Relaxed structures: Mg2Ir5B2As

In Mg2Ir5B2As, one B atom in 12 was replaced by F or Ga. All runs used one cell of 60 atoms, in which the atoms and the lattice relaxed.

Mg2Ir5B2As (P4/mbm), relaxed in r2SCAN (our DFT code):
{"group": "P4/mbm", "cell": {"a": 9.399, "c": 2.955}, "sites": [["As", "2a", 0, 0, 0], ["B", "4g", 0.1251, 0.3749, 0], ["Ir", "2c", 0, 0.5, 0.5], ["Ir", "8j", 0.0731, 0.2147, 0.5], ["Mg", "4g", 0.1747, 0.6747, 0]]}

Mg2Ir5B2As (P4/mbm), relaxed in PBEsol (our DFT code):
{"group": "P4/mbm", "cell": {"a": 9.379, "c": 2.943}, "sites": [["As", "2a", 0, 0, 0], ["B", "4g", 0.1249, 0.3751, 0], ["Ir", "2c", 0, 0.5, 0.5], ["Ir", "8j", 0.0726, 0.2148, 0.5], ["Mg", "4g", 0.175, 0.675, 0]]}

Mg2Ir5B2As (P4/mbm), relaxed in MS-B86bl (VASP):
{"group": "P4/mbm", "cell": {"a": 9.392, "c": 2.946}, "sites": [["As", "2a", 0, 0, 0], ["B", "4g", 0.1246, 0.3754, 0], ["Ir", "2c", 0, 0.5, 0.5], ["Ir", "8j", 0.072, 0.2145, 0.5], ["Mg", "4g", 0.175, 0.675, 0]]}

Mg2Ir5B2As (P4/mbm), relaxed in HSE06 (our DFT code):
{"group": "P4/mbm", "cell": {"a": 9.369, "c": 2.935}, "sites": [["As", "2a", 0, 0, 0], ["B", "4g", 0.125, 0.375, 0], ["Ir", "2c", 0, 0.5, 0.5], ["Ir", "8j", 0.073, 0.2141, 0.5], ["Mg", "4g", 0.1746, 0.6746, 0]]}

Ga substituting for B in Mg2Ir5B2As (P4/mbm), 1 in 12, relaxed in r2SCAN (our DFT code):
{"group": "Amm2", "cell": {"a": 9.055, "b": 13.242, "c": 13.277}, "sites": [["As", "4d", 0, 0.2428, 0.7535], ["As", "8f", 0.3353, 0.2459, 0.2485], ["B", "2a", 0, 0, 0.1213], ["B", "4c", 0.3314, 0, 0.1298], ["B", "4c", 0.34, 0, 0.8773], ["B", "4d", 0, 0.1266, 0.4991], ["B", "8f", 0.3324, 0.1253, 0.5005], ["Ga", "2a", 0, 0, 0.8685], ["Ir", "2b", 0.5, 0, 0.0018], ["Ir", "2b", 0.5, 0, 0.5005], ["Ir", "4c", 0.1663, 0, 0.4996], ["Ir", "4c", 0.1831, 0, 0.0037], ["Ir", "4e", 0.5, 0.1048, 0.1802], ["Ir", "4e", 0.5, 0.1076, 0.8203], ["Ir", "4e", 0.5, 0.1775, 0.3938], ["Ir", "4e", 0.5, 0.18, 0.605], ["Ir", "8f", 0.1647, 0.1063, 0.1805], ["Ir", "8f", 0.1659, 0.1795, 0.6053], ["Ir", "8f", 0.1671, 0.1785, 0.3942], ["Ir", "8f", 0.1948, 0.1127, 0.8174], ["Mg", "2a", 0, 0, 0.3256], ["Mg", "2a", 0, 0, 0.6695], ["Mg", "4c", 0.3321, 0, 0.3267], ["Mg", "4c", 0.3359, 0, 0.6717], ["Mg", "4d", 0, 0.1734, 0.0016], ["Mg", "8f", 0.3349, 0.1767, 0.0008]]}

Ga substituting for B in Mg2Ir5B2As (P4/mbm), 1 in 12, relaxed in PBEsol (our DFT code):
{"group": "Amm2", "cell": {"a": 9.019, "b": 13.216, "c": 13.244}, "sites": [["As", "4d", 0, 0.2432, 0.7535], ["As", "8f", 0.3352, 0.2456, 0.2483], ["B", "2a", 0, 0, 0.1199], ["B", "4c", 0.3314, 0, 0.1299], ["B", "4c", 0.3404, 0, 0.8772], ["B", "4d", 0, 0.1262, 0.4993], ["B", "8f", 0.3324, 0.1251, 0.5005], ["Ga", "2a", 0, 0, 0.8691], ["Ir", "2b", 0.5, 0, 0.0018], ["Ir", "2b", 0.5, 0, 0.5004], ["Ir", "4c", 0.1663, 0, 0.4997], ["Ir", "4c", 0.1839, 0, 0.0037], ["Ir", "4e", 0.5, 0.105, 0.1798], ["Ir", "4e", 0.5, 0.1081, 0.8205], ["Ir", "4e", 0.5, 0.1773, 0.3938], ["Ir", "4e", 0.5, 0.1795, 0.6054], ["Ir", "8f", 0.164, 0.1065, 0.1801], ["Ir", "8f", 0.1656, 0.179, 0.6056], ["Ir", "8f", 0.1668, 0.1782, 0.3941], ["Ir", "8f", 0.1946, 0.1128, 0.8178], ["Mg", "2a", 0, 0, 0.3254], ["Mg", "2a", 0, 0, 0.6704], ["Mg", "4c", 0.3321, 0, 0.3263], ["Mg", "4c", 0.3359, 0, 0.672], ["Mg", "4d", 0, 0.1735, 0.0009], ["Mg", "8f", 0.335, 0.1771, 0.0011]]}

Ga substituting for B in Mg2Ir5B2As (P4/mbm), 1 in 12, relaxed in MS-B86bl (VASP):
{"group": "Amm2", "cell": {"a": 9.003, "b": 13.253, "c": 13.273}, "sites": [["As", "4d", 0, 0.2444, 0.7529], ["As", "8f", 0.3352, 0.2459, 0.2483], ["B", "2a", 0, 0, 0.1199], ["B", "4c", 0.3321, 0, 0.1288], ["B", "4c", 0.3398, 0, 0.8771], ["B", "4d", 0, 0.1258, 0.4994], ["B", "8f", 0.3326, 0.1246, 0.5004], ["Ga", "2a", 0, 0, 0.8683], ["Ir", "2b", 0.5, 0, 0.0019], ["Ir", "2b", 0.5, 0, 0.5005], ["Ir", "4c", 0.1662, 0, 0.4998], ["Ir", "4c", 0.1824, 0, 0.0035], ["Ir", "4e", 0.5, 0.1055, 0.1798], ["Ir", "4e", 0.5, 0.1084, 0.8209], ["Ir", "4e", 0.5, 0.1772, 0.3935], ["Ir", "4e", 0.5, 0.1792, 0.6059], ["Ir", "8f", 0.1646, 0.1068, 0.1799], ["Ir", "8f", 0.1662, 0.1789, 0.6061], ["Ir", "8f", 0.167, 0.178, 0.3937], ["Ir", "8f", 0.1931, 0.1133, 0.8182], ["Mg", "2a", 0, 0, 0.3254], ["Mg", "2a", 0, 0, 0.6704], ["Mg", "4c", 0.3322, 0, 0.3264], ["Mg", "4c", 0.3356, 0, 0.6725], ["Mg", "4d", 0, 0.1737, 0.0005], ["Mg", "8f", 0.3348, 0.1768, 0.0012]]}

Ga substituting for B in Mg2Ir5B2As (P4/mbm), 1 in 12, relaxed in HSE06 (our DFT code):
{"group": "Amm2", "cell": {"a": 8.95, "b": 13.229, "c": 13.278}, "sites": [["As", "4d", 0, 0.2437, 0.753], ["As", "8f", 0.3362, 0.2464, 0.2489], ["B", "2a", 0, 0, 0.1232], ["B", "4c", 0.3322, 0, 0.1284], ["B", "4c", 0.3382, 0, 0.8773], ["B", "4d", 0, 0.1266, 0.4991], ["B", "8f", 0.3327, 0.1248, 0.5006], ["Ga", "2a", 0, 0, 0.8677], ["Ir", "2b", 0.5, 0, 0.0016], ["Ir", "2b", 0.5, 0, 0.5009], ["Ir", "4c", 0.1665, 0, 0.5], ["Ir", "4c", 0.1809, 0, 0.004], ["Ir", "4e", 0.5, 0.1053, 0.1804], ["Ir", "4e", 0.5, 0.1071, 0.8208], ["Ir", "4e", 0.5, 0.1776, 0.3936], ["Ir", "4e", 0.5, 0.1804, 0.6054], ["Ir", "8f", 0.1662, 0.1069, 0.1811], ["Ir", "8f", 0.1668, 0.1801, 0.6054], ["Ir", "8f", 0.168, 0.1785, 0.3937], ["Ir", "8f", 0.1936, 0.1139, 0.8165], ["Mg", "2a", 0, 0, 0.3259], ["Mg", "2a", 0, 0, 0.669], ["Mg", "4c", 0.3324, 0, 0.3268], ["Mg", "4c", 0.3357, 0, 0.6721], ["Mg", "4d", 0, 0.1739, 0.0015], ["Mg", "8f", 0.3346, 0.1763, 0.0004]]}
